Trigonal MnCoSeTe from first principles

The starting structure is that of MnTe (P6_3/mmc), with 1/2 of the Mn replaced by Co and 1/2 of the Te replaced by Se in one ordered arrangement.

Structure relaxed by PBE in the program VASP. Relaxed separately: the machine-learned potential MACE-MPA-0.

Computing times, on virtual CPUs of a shared server
Method | k-points | One run
PBE (VASP) | 10×10×7 | 82 s on 6 CPUs
MACE-MPA-0 | n/a | under 1 s on 1 CPU
One run is the wall time to compute the 4-atom cell from scratch, at fixed geometry with those k-points, plus any analysis of its bands, orbitals and charges, which differs between methods.

The density of states is a broadened average over interpolated bands, and can be 20% or more from the value at the Fermi level itself. The formation energy's elemental references include antiferromagnetic fcc Mn. The Fermi velocity is from interpolated bands, which at times puts it 10 to 20% too low. Bulk MnCoSeTe was computed with parallel spins. At its relaxed geometry under PBE, one antiparallel start ends about 20 meV per magnetic atom higher, and no other order was tried.

The crystal is trigonal (P3m1). Its primitive cell in fractional coordinates:
a, b, c = 3.977, 3.977, 5.461 Å; α, β, γ = 90°, 90°, 120°
Mn 0 0 0.9822
Co 0 0 0.5088
Se 0.6667 0.3333 0.7327
Te 0.3333 0.6667 0.2763

At 0 K, MACE-MPA-0 finds no imaginary vibration in a supercell of 32 atoms.

Property | Method and value
Formation energy (eV/atom) | PBE gives −0.121, MACE-MPA-0 gives −0.165
Spin moment per atom (μB) | PBE gives 1.33
Volume per atom (Å³) | PBE gives 18.70, MACE-MPA-0 gives 18.65
Bulk modulus (GPa) | MACE-MPA-0 gives 63
Density of states at E_F (states/eV per atom) | PBE gives 0.90
Mean Fermi velocity (10⁵ m/s) | PBE gives 2.9

It has no band gap in PBE, and the states at the Fermi level are mainly Co d and Mn d.